Trigonal SnBiGaTe4 from first principles

This crystal was derived from SnBiSbTe4 (R3m; itself made from SnSb2Te4 by substitution) by replacing Sb by Ga.

How was it computed?
rev-vdW-DF2: plane-wave DFT (VASP), gave the structure

Computing times, on virtual CPUs of a shared server
Method | k-points | One run
rev-vdW-DF2 (VASP) | 9×9×9 | 2.5 min on 4 CPUs
One run is the wall time to compute the 7-atom cell from scratch, at fixed geometry with those k-points, plus any analysis of its bands, orbitals and charges, which differs between methods.

A machine-learned potential finds that this structure, once disturbed, distorts and gains at least 40 meV per atom. The density of states is a broadened average over interpolated bands, and can be 20% or more from the value at the Fermi level itself.

Where are the atoms?
The crystal is trigonal, R3m (No. 160, hexagonal axes), with a = 4.312 Å, c = 40.574 Å. Its sites are Sn 3a (0, 0, 0.9958); Ga 3a (0, 0, 0.5710); Te 3a (0, 0, 0.8718), 3a (0, 0, 0.1395), 3a (0, 0, 0.7096), 3a (0, 0, 0.2839); Bi 3a (0, 0, 0.4286).

What does the calculation predict?
Property | rev-vdW-DF2
Formation energy (eV/atom) | −0.207
Volume per atom (Å³) | 31.11
Density of states at E_F (states/eV per atom) | 0.36

It has no band gap in rev-vdW-DF2.